Cs2NaCoF6 (Fm-3m)

Cs2NaCoF6 was modelled from Rb2AgCoF6 (Fm-3m) by replacing Rb by Cs, then replacing Ag by Na.

VASP relaxed the cell in PBEsol, with PBE PAW potentials (F, Na_pv, Co, Cs_sv), a 520 eV cutoff, Gaussian smearing of 0.1 eV. A copy was also relaxed with the machine-learned potential PET-OMat-S.

Computing times, on virtual CPUs of a shared server
Method | k-points | Work | Runs | Total CPU time
PBEsol (VASP) | 6×6×6 | 6 cells of 10 atoms, relaxed | 48 | 7.3 h
TPSS (VASP) | 6×6×6 | 6 cells of 10 atoms, fixed geometry | 21 | 4.5 h
PET-OMat-S | n/a | 6 cells of 10 atoms, relaxed, some with phonons and elastic constants | 77 | 0.4 min
This crystal was computed as one of a series. A total includes any relaxation, mostly from another method's geometry, and further runs for band edges, spin states, other properties or references, whose cells and meshes can differ.

PBEsol often misses the gap of magnetic compounds like this one. The density of states is a broadened average over interpolated bands, and can be 20% or more from the value at the Fermi level itself. The spins were started parallel, and another order may lie lower.

data_Cs2NaCoF6
_symmetry_space_group_name_H-M 'Fm-3m'
_symmetry_Int_Tables_number 225
_cell_length_a 8.642
_cell_length_b 8.642
_cell_length_c 8.642
_cell_angle_alpha 90
_cell_angle_beta 90
_cell_angle_gamma 90
loop_
_atom_site_label
_atom_site_fract_x
_atom_site_fract_y
_atom_site_fract_z
F1 0 0 0.2244
Co1 0 0 0
Cs1 0.25 0.25 0.25
Na1 0 0 0.5

Property | Method and value
Formation energy (eV/atom) | PBEsol gives −2.446
Spin moment per atom (μB) | PBEsol gives 0.40
Volume per atom (Å³) | PBEsol gives 16.14, PET-OMat-S gives 16.88
Bulk modulus (GPa) | PET-OMat-S gives 36
Density of states at E_F (states/eV per atom) | PBEsol gives 0.75

It has no band gap in PBEsol, and the states at the Fermi level are mainly Co d.

A sample of this composition has been made, with a cell that fits R-3m (Alter et al., 1974).

At 0 K, PET-OMat-S finds no imaginary vibration in a supercell of 80 atoms.